Crystal record: TiVPd4 (C2/m)

This crystal was modelled from VPd2 (Immm) by replacing 50% of the V by Ti in an ordered pattern.

How was it computed?
The geometry is from PBEsol (our DFT code, 420 eV cutoff) under symmetry constraints. Single-point runs followed with HLE17 (VASP). Values from the machine-learned potential MACE-MPA-0 and r2SCAN (our DFT code) follow a separate relaxation.

Computing times, on virtual CPUs of a shared AMD EPYC server
Method | k-points | One run
PBEsol (our DFT code) | 9×9×8 | 66 s on 1 CPU
r2SCAN (our DFT code) | 9×9×8 | 57 s on 1 CPU
r2SCAN+SOC (VASP) | 9×9×8 | not given
HLE17 (VASP) | 9×9×8 | not given
MACE-MPA-0 | n/a | under 1 s on 1 CPU
One run is the wall time to compute the 6-atom cell from scratch, at fixed geometry with those k-points, plus any analysis of its bands, orbitals and charges, which differs between methods.

HLE17 is the meta-GGA TPSS with its exchange raised by a quarter and its correlation halved, for band gaps. The density of states is a broadened average over interpolated bands, and can be 20% or more from the value at the Fermi level itself.

Where are the atoms?
The crystal is monoclinic (C2/m). Its primitive cell in POSCAR format:
TiVPd4
1.0
-1.382 -1.8629 -4.1589
-1.382 -1.8629 4.1589
-2.764 3.726 0
Ti V Pd
1 1 4
Direct
0 0 0
0.5 0.5 0.5
0.1634 0.8366 0.5
0.6612 0.3388 0
0.3388 0.6612 0
0.8366 0.1634 0.5

What does the calculation predict?
Property | PBEsol | MACE-MPA-0 | r2SCAN | HLE17
Formation energy (eV/atom) | −0.469 | −0.443 | −0.454 | n/a
Volume per atom (Å³) | 14.28 | 15.02 | 14.59 | n/a
Bulk modulus (GPa) | 206 | 159 | 193 | n/a
Density of states at E_F (states/eV per atom) | 0.90 | n/a | 0.86 | 0.98
Shear modulus (GPa) | 73 | 55 | 56 | n/a
Debye temperature from elasticity (K) | 368 | 323 | 327 | n/a
Highest phonon at Γ (cm⁻¹) | 268 | 201 | 263 | n/a

It has no band gap in PBEsol, and the states at the Fermi level are mainly V d and Pd d. The hybrid HSE06 in our DFT code has no result, as its relaxation didn't settle in 14 steps. The hybrid HSE06 in the program VASP has no result, as it failed a test of convergence.

What is known of its stability?
At 0 K, PBEsol finds no imaginary vibration at the zone centre.